CoAu3C6N6 (P-31m)

CoAu3C6N6 was modelled from CoAg3C6N6 (P-31m) by replacing Ag by Au. Relaxed with PBEsol (VASP) in place of PBEsol (GPAW), this cell has proportions that differ by 18%, so its geometry is uncertain.

The geometry is from r2SCAN (VASP, 520 eV cutoff) under symmetry constraints. Single-point runs followed with the hybrid HSE06 (VASP). Values from PBEsol (GPAW) follow a separate relaxation.

Computing times, on virtual CPUs of a shared Intel Xeon server
Method | k-points | One run
r2SCAN (VASP) | 4×4×3 | not given
PBEsol (GPAW) | 4×4×3 | 6 min on 2 CPUs
MS1 (VASP) | 4×4×3 | not given
revTPSS (VASP) | 4×4×3 | not given
RS-DDH (VASP) | 2×2×2 | not given
HSE06 (VASP) | 3×3×3 | not given
PBEsol+DMFT (w2dynamics) | 6×6×6 | not given
One run is the wall time to compute the 16-atom cell from scratch, at fixed geometry with those k-points, plus any analysis of its bands, orbitals and charges, which differs between methods. One run of RS-DDH (VASP) leaves out the run for its permittivity. Semilocal runs correct the energies, forces and stresses of HSE06 (VASP) for a coarse k-mesh, and a single run's time leaves them out. DMFT's k-points and times are for primitive cells, which can have fewer atoms, and one run covers its bands and all the iterations of its loop.

The properties listed below are for a state with no moment on Co. The formation energy's elemental references include diamond-cubic C. The HSE06 k-mesh is coarse, which can put its gap about 0.05 eV off.

data_CoAu3C6N6
_symmetry_space_group_name_H-M 'P-31m'
_symmetry_Int_Tables_number 162
_cell_length_a 6.991
_cell_length_b 6.991
_cell_length_c 6.989
_cell_angle_alpha 90
_cell_angle_beta 90
_cell_angle_gamma 120
loop_
_atom_site_label
_atom_site_fract_x
_atom_site_fract_y
_atom_site_fract_z
C1 0 0.213 0.3388
N1 0 0.3337 0.2248
Co1 0 0 0.5
Au1 0 0.5 0

In r2SCAN it is unstable against its elements.

Method | Band gap (eV) | Formation energy (eV/atom) | Volume per atom (Å³) | Harmonic-mean electron mass (m_e)
r2SCAN | 3.03 | 0.337 | 18.49 | n/a
HSE06 | 4.32 | n/a | n/a | 0.921
PBEsol | 2.51 | 0.459 | 17.34 | n/a

In r2SCAN the gap is indirect; the valence edge is mainly Au d and Au s. In VASP, PBEsol gives a band gap of 3.08 eV (while in GPAW it gives 2.51 eV), a formation energy of 0.406 eV/atom (while in GPAW it gives 0.459 eV/atom) and a volume per atom of 18.82 Å³ (while in GPAW it gives 17.34 Å³). RevTPSS in the program VASP disagrees on the harmonic-mean electron mass, giving 1.573 m_e. MS1 in the program VASP disagrees on the harmonic-mean electron mass, giving 1.565 m_e. The machine-learned potential PET-OMat-S has no result, as it relaxes the parent to another structure. Dynamical mean-field theory (PBEsol+DMFT in w2dynamics; U = 8.1 eV and J = 0.88 eV on Co d; a static U of 6 eV on N p) describes the paramagnet at 600 K. Such results depend on U and J, and a gap is typically 0.6 eV off. The paramagnet is an insulator, whose states are 1% Co d just below the gap and 37% just above. It has a gap of about 2.2 eV and no large unscreened d moment.